Relaxed structures: ZnGeP2

Films of ZnGeP2 with (110) faces were cut to different thicknesses. Each has the bulk's composition, and bare surfaces. The in-plane lattice was held at the bulk's, and all atoms relaxed.

The (110) surface of ZnGeP2 (I-42d), 3.8 Å film, relaxed in PBEsol (GPAW):
8
Lattice="6.596 -0.0116 0 -2.1148 6.2478 0 0 0 14.9389" pbc="T T F"
P 2.418 5.316 6.121
P 0.205 2.238 6.505
Ge 6.319 0.031 7.081
Zn 2.197 3.322 7.274
Zn 3.255 0.199 7.665
Ge 5.262 3.155 7.858
P -0.852 5.362 8.433
P 3.476 2.192 8.818

The (110) surface of ZnGeP2 (I-42d), 5.8 Å film, relaxed in PBEsol (GPAW):
12
Lattice="6.596 -0.0116 0 -2.1148 6.2478 0 0 0 16.8593" pbc="T T F"
P 2.292 5.459 6.208
P -0.034 2.318 6.385
Ge 6.373 0.042 6.86
Zn 2.079 3.25 6.886
Ge -0.947 3.044 8.43
P -0.832 5.401 8.38
Zn 1.474 6.033 8.43
P 3.453 2.172 8.48
Zn 6.42 0.099 9.973
Ge 2.118 3.312 9.999
P 0.033 2.411 10.474
P 2.28 5.441 10.652

The (110) surface of ZnGeP2 (I-42d), 7.7 Å film, relaxed in PBEsol (GPAW):
16
Lattice="6.596 -0.0116 0 -2.1148 6.2478 0 0 0 18.7798" pbc="T T F"
P 2.288 5.497 6.171
P -0.025 2.307 6.391
Zn 2.048 3.324 6.916
Ge 6.33 0.057 6.966
Zn 1.373 6.17 8.283
Ge -0.979 3.053 8.383
P 3.407 2.265 8.454
P -0.873 5.401 8.458
P 0.109 2.271 10.325
P 2.425 5.395 10.322
Ge 2.319 3.047 10.397
Zn -1.925 6.176 10.496
Ge 3.032 0.063 11.814
Zn 5.346 3.318 11.863
P 3.273 2.301 12.389
P -1.01 5.502 12.608
